Computed properties of Sn3Si2C3 (Pm)

Sn3Si2C3 was modelled from Ge3Si2C3 (Pm; itself made from Ge by substitution) by replacing Ge by Sn.

The geometry is from PBEsol (GPAW, 550 eV cutoff) under symmetry constraints. Values from the machine-learned potential PET-MAD-S 1.6 follow a separate relaxation.

Computing times, on virtual CPUs of a shared server
Method | k-points | One run
PBEsol (GPAW) | 8×12×6 | 2.6 min on 8 CPUs
PET-MAD-S 1.6 | n/a | under 1 s on 1 CPU
One run is the wall time to compute the 8-atom cell from scratch, at fixed geometry with those k-points, plus any analysis of its bands, orbitals and charges, which differs between methods.

The density of states is a broadened average over interpolated bands, and can be 20% or more from the value at the Fermi level itself. The formation energy's elemental references include diamond-cubic C.

data_Sn3Si2C3
_symmetry_space_group_name_H-M 'Pm'
_symmetry_Int_Tables_number 6
_cell_length_a 5.226
_cell_length_b 3.603
_cell_length_c 7.166
_cell_angle_alpha 90
_cell_angle_beta 91.02
_cell_angle_gamma 90
loop_
_atom_site_label
_atom_site_fract_x
_atom_site_fract_y
_atom_site_fract_z
C1 0.0782 0 0.9672
C2 0.2034 0 0.7754
C3 0.6981 0.5 0.5056
Si1 0.527 0.5 0.276
Si2 0.2582 0 0.2086
Sn1 0.8352 0.5 0.0093
Sn2 0.4494 0.5 0.7446
Sn3 0.9504 0 0.5134

Method | Formation energy (eV/atom) | Volume per atom (Å³) | Bulk modulus (GPa) | Density of states at E_F (states/eV per atom)
PBEsol | 0.582 | 16.86 | n/a | 0.07
PET-MAD-S 1.6 | 0.591 | 16.84 | 114 | n/a

It has no band gap in PBEsol.

At 0 K, PET-MAD-S 1.6 finds no imaginary vibration in a supercell of 32 atoms. In PBEsol it is unstable against its elements.